Relaxed structures: CoGe

The crystal structure of CoGe was changed from C2/m to wurtzite, P63/mmc or zinc blende. The composition was held, and the atoms and the lattice relaxed within each structure's symmetry.

CoGe (C2/m), relaxed in r2SCAN:
{"group": "C2/m", "cell": {"a": 11.611, "b": 3.712, "c": 4.876, "beta": 99.23}, "sites": [["Co", "2a", 0, 0, 0], ["Co", "2c", 0, 0, 0.5], ["Co", "4i", 0.1953, 0, 0.3253], ["Ge", "4i", 0.0685, 0.5, 0.2798], ["Ge", "4i", 0.1838, 0, 0.8177]]}

CoGe (C2/m), relaxed in r2SCAN+rVV10:
{"group": "C2/m", "cell": {"a": 11.556, "b": 3.705, "c": 4.864, "beta": 99.37}, "sites": [["Co", "2a", 0, 0, 0], ["Co", "2c", 0, 0, 0.5], ["Co", "4i", 0.196, 0, 0.3259], ["Ge", "4i", 0.0689, 0.5, 0.2804], ["Ge", "4i", 0.1839, 0, 0.8185]]}

CoGe (P63/mmc), started as wurtzite, unstable to distortion according to a learned potential, relaxed in r2SCAN:
{"group": "P6_3/mmc", "cell": {"a": 4.009, "c": 4.601}, "sites": [["Co", "2d", "1/3", "2/3", 0.75], ["Ge", "2c", "1/3", "2/3", 0.25]]}

CoGe (P63/mmc), started as wurtzite, unstable to distortion according to a learned potential, relaxed in r2SCAN+rVV10:
{"group": "P6_3/mmc", "cell": {"a": 3.994, "c": 4.59}, "sites": [["Co", "2d", "1/3", "2/3", 0.75], ["Ge", "2c", "1/3", "2/3", 0.25]]}

CoGe (P63/mmc), started as P63/mmc, unstable to distortion according to a learned potential, relaxed in r2SCAN+rVV10:
{"group": "P6_3/mmc", "cell": {"a": 3.479, "c": 5.053}, "sites": [["Co", "2a", 0, 0, 0], ["Ge", "2c", "1/3", "2/3", 0.25]]}

CoGe (F-43m), unstable to distortion according to a learned potential, relaxed in r2SCAN:
{"group": "F-43m", "cell": {"a": 5.212}, "sites": [["Co", "4a", 0, 0, 0], ["Ge", "4d", 0.25, 0.25, 0.75]]}

CoGe (F-43m), unstable to distortion according to a learned potential, relaxed in r2SCAN+rVV10:
{"group": "F-43m", "cell": {"a": 5.194}, "sites": [["Co", "4a", 0, 0, 0], ["Ge", "4d", 0.25, 0.25, 0.75]]}
